Relaxed structures: Y2GeSiO7

One point defect at a time was put into Y2GeSiO7: O vacancy (site 5 of 5); Y vacancy. The perfect cell has 33 atoms. Its lattice was held, and the atoms relaxed.

A neutral O vacancy (site 5 of 5) in Y2GeSiO7 (Cm), 33-atom cell, relaxed in PBE (VASP):
32
Lattice="-5.9708 0 -4.7516 -4.5007 -4.5755 4.8065 -4.5007 4.5755 4.8065" pbc="T T T"
Ge -4.816 0 -2.802
O -6.542 0 -2.423
Si -8.115 0 -1.934
O -4.019 0 -1.243
O -8.373 -1.355 -1.013
O -8.373 1.355 -1.013
Y -6.966 -2.766 0.008
Y -6.966 2.766 0.008
O -5.527 -1.448 1.044
O -5.527 1.448 1.044
O -8.963 -3.117 1.072
O -8.963 3.117 1.072
O -3.028 0 1.428
O -9.974 0 1.463
Ge -5.836 0 2.004
O -7.54 0 2.483
Si -9.137 0 2.882
O -4.985 0 3.541
O -12.018 0 3.611
O -5.924 -3.222 3.759
O -9.426 -1.355 3.797
O -9.426 1.355 3.797
O -5.924 3.222 3.759
Y -7.953 -2.805 4.818
Y -4.499 -1.781 4.801
Y -4.499 1.781 4.801
Y -7.953 2.805 4.818
O -6.507 -1.459 5.862
O -6.507 1.459 5.862
Ge -6.883 0 6.799
O -8.622 0 7.09
Si -10.267 0 7.521

A neutral Y vacancy in Y2GeSiO7 (Cm), 33-atom cell, spin-polarized, relaxed in PBE (VASP):
32
Lattice="-5.9708 0 -4.7516 -4.5007 -4.5755 4.8065 -4.5007 4.5755 4.8065" pbc="T T T"
Ge -5.002 0.094 -2.685
Si -8.148 -0.074 -1.96
O -6.605 0.479 -2.001
O -3.887 0.036 -1.309
O -8.938 1.236 -1.309
O -8.327 -1.401 -1.009
Y -6.996 -2.959 0.032
Y -10.381 -1.749 0.074
Y -10.537 1.776 0.13
O -5.604 -1.37 0.924
O -9.036 -3.177 1.042
O -5.206 1.559 1.11
O -2.823 -0.24 1.302
O -9.586 3.101 1.438
O -9.946 -0.008 1.475
Ge -5.822 0.117 1.855
O -7.484 0.565 2.292
Si -8.975 0.047 2.793
O -8.735 -1.404 3.478
O -5.038 -0.053 3.462
O -12.184 -0.011 3.589
O -5.931 3.154 3.789
O -5.693 -3.315 3.904
O -9.464 1.176 3.889
Y -8.007 2.724 4.71
Y -7.841 -2.825 4.866
O -6.414 -1.467 5.818
O -6.629 1.365 5.768
O -11.137 0.129 6.483
Ge -6.894 -0.067 6.763
O -8.67 -0.186 6.968
Si -10.106 -0.064 7.751
